Relaxed structures: Mn2AuZn

A uniaxial stress strained Mn2AuZn along [110]. Positive strain is tensile. The atoms and the rest of the lattice relaxed, so that the only stress is the imposed one.

Mn2AuZn (P4/mmm), spin-polarized, not the ground state, unstable to distortion according to a learned potential, relaxed in PBE (VASP):
{"group": "P4/mmm", "cell": {"a": 3.171, "c": 6.118}, "sites": [["Au", "1c", 0.5, 0.5, 0], ["Mn", "2g", 0, 0, 0.2632], ["Zn", "1d", 0.5, 0.5, 0.5]]}

Mn2AuZn (P4/mmm), +0.75% uniaxial strain along [110], spin-polarized, not the ground state, relaxed in PBE (VASP):
{"group": "Cmmm", "cell": {"a": 4.497, "b": 4.519, "c": 6.074}, "sites": [["Au", "2b", 0, 0.5, 0], ["Mn", "4k", 0, 0, 0.2628], ["Zn", "2c", 0, 0.5, 0.5]]}

Mn2AuZn (P4/mmm), +1.5% uniaxial strain along [110], spin-polarized, not the ground state, relaxed in PBE (VASP):
{"group": "Cmmm", "cell": {"a": 4.514, "b": 4.552, "c": 6.017}, "sites": [["Au", "2b", 0, 0.5, 0], ["Mn", "4k", 0, 0, 0.2623], ["Zn", "2c", 0, 0.5, 0.5]]}

Mn2AuZn (P4/mmm), +2.25% uniaxial strain along [110], spin-polarized, not the ground state, relaxed in PBE (VASP):
{"group": "Cmmm", "cell": {"a": 4.533, "b": 4.586, "c": 5.958}, "sites": [["Au", "2b", 0, 0.5, 0], ["Mn", "4k", 0, 0, 0.2617], ["Zn", "2c", 0, 0.5, 0.5]]}

Mn2AuZn (P4/mmm), +2.25% uniaxial strain along [110], other dimensions held, spin-polarized, not the ground state, relaxed in PBE (VASP):
{"group": "Cmmm", "cell": {"a": 4.485, "b": 4.586, "c": 6.119}, "sites": [["Au", "2b", 0, 0.5, 0], ["Mn", "4k", 0, 0, 0.2621], ["Zn", "2c", 0, 0.5, 0.5]]}
